Relaxed structures: Cu2In

Hydrostatic pressure was applied to Cu2In. The atoms and the lattice relaxed at each pressure.

Cu2In (P63/mmc), at 2.5 GPa, relaxed in r2SCAN (VASP):
{"group": "P6_3/mmc", "cell": {"a": 4.39, "c": 5.257}, "sites": [["Cu", "2a", 0, 0, 0], ["Cu", "2d", "1/3", "2/3", 0.75], ["In", "2c", "1/3", "2/3", 0.25]]}

Cu2In (P63/mmc), at 2.5 GPa, relaxed in PBEsol (GPAW):
{"group": "P6_3/mmc", "cell": {"a": 4.367, "c": 5.225}, "sites": [["Cu", "2a", 0, 0, 0], ["Cu", "2d", "1/3", "2/3", 0.75], ["In", "2c", "1/3", "2/3", 0.25]]}

Cu2In (P63/mmc), at 5 GPa, relaxed in r2SCAN (VASP):
{"group": "P6_3/mmc", "cell": {"a": 4.363, "c": 5.221}, "sites": [["Cu", "2a", 0, 0, 0], ["Cu", "2d", "1/3", "2/3", 0.75], ["In", "2c", "1/3", "2/3", 0.25]]}

Cu2In (P63/mmc), at 5 GPa, relaxed in PBEsol (GPAW):
{"group": "P6_3/mmc", "cell": {"a": 4.341, "c": 5.193}, "sites": [["Cu", "2a", 0, 0, 0], ["Cu", "2d", "1/3", "2/3", 0.75], ["In", "2c", "1/3", "2/3", 0.25]]}

Cu2In (P63/mmc), at 7.5 GPa, relaxed in r2SCAN (VASP):
{"group": "P6_3/mmc", "cell": {"a": 4.337, "c": 5.192}, "sites": [["Cu", "2a", 0, 0, 0], ["Cu", "2d", "1/3", "2/3", 0.75], ["In", "2c", "1/3", "2/3", 0.25]]}

Cu2In (P63/mmc), at 7.5 GPa, relaxed in PBEsol (GPAW):
{"group": "P6_3/mmc", "cell": {"a": 4.317, "c": 5.164}, "sites": [["Cu", "2a", 0, 0, 0], ["Cu", "2d", "1/3", "2/3", 0.75], ["In", "2c", "1/3", "2/3", 0.25]]}
